Relaxed structures: MoRuNi

The outermost plane of Ni on both faces of a (010) film of MoRuNi was replaced by Co, Cu or Ir. The film has 12 atoms in its cell. They relaxed, at the in-plane lattice that an earlier step gave it.

A (010) film of MoRuNi, about 8 Å thick (on the ordered crystal's own axes), relaxed in PBEsol:
12
Lattice="4.6068 0 0 -2.2433 4.0076 0 0 0 19.3369" pbc="T T F"
Ru 1.914 0.676 6.554
Ni -0.407 2.009 6.559
Mo 1.933 3.3 6.566
Mo 0.439 0.699 8.585
Ni 2.771 1.992 8.596
Ru 0.435 3.288 8.597
Ru 1.928 0.72 10.74
Ni -0.408 2.016 10.741
Mo 1.925 3.309 10.752
Mo 0.431 0.708 12.771
Ni 2.771 1.998 12.778
Ru 0.45 3.331 12.783

A (010) film of MoRuNi, about 8 Å thick (on the ordered crystal's own axes), with Co for the outermost Ni, spin-polarized, relaxed in PBEsol:
12
Lattice="4.6068 0 0 -2.2433 4.0076 0 0 0 19.2287" pbc="T T F"
Ru 1.938 0.672 6.492
Co -0.392 2.007 6.528
Mo 1.958 3.296 6.494
Mo 0.436 0.695 8.517
Ni 2.772 1.988 8.536
Ru 0.438 3.286 8.533
Ru 1.926 0.722 10.695
Ni -0.409 2.02 10.693
Mo 1.927 3.313 10.712
Mo 0.405 0.712 12.735
Co 2.755 2.001 12.701
Ru 0.426 3.335 12.737

A (010) film of MoRuNi, about 8 Å thick (on the ordered crystal's own axes), with Cu for the outermost Ni, relaxed in PBEsol:
12
Lattice="4.6068 0 0 -2.2433 4.0076 0 0 0 19.2287" pbc="T T F"
Cu -0.394 1.998 6.361
Ru 1.932 0.675 6.483
Mo 1.935 3.293 6.525
Mo 0.457 0.711 8.543
Ni 2.79 1.995 8.547
Ru 0.447 3.273 8.552
Ru 1.917 0.735 10.677
Ni -0.427 2.012 10.682
Mo 1.907 3.297 10.686
Mo 0.428 0.714 12.704
Ru 0.431 3.333 12.745
Cu 2.757 2.01 12.868

A (010) film of MoRuNi, about 8 Å thick (on the ordered crystal's own axes), with Ir for the outermost Ni, relaxed in PBEsol:
12
Lattice="4.6068 0 0 -2.2433 4.0076 0 0 0 19.2287" pbc="T T F"
Ir -0.41 2.009 6.433
Mo 1.923 3.332 6.425
Ru 1.897 0.666 6.465
Mo 0.431 0.684 8.531
Ni 2.744 1.991 8.531
Ru 0.431 3.308 8.531
Ru 1.932 0.699 10.698
Ni -0.381 2.017 10.698
Mo 1.933 3.324 10.698
Mo 0.44 0.675 12.804
Ir 2.774 1.999 12.796
Ru 0.467 3.342 12.764
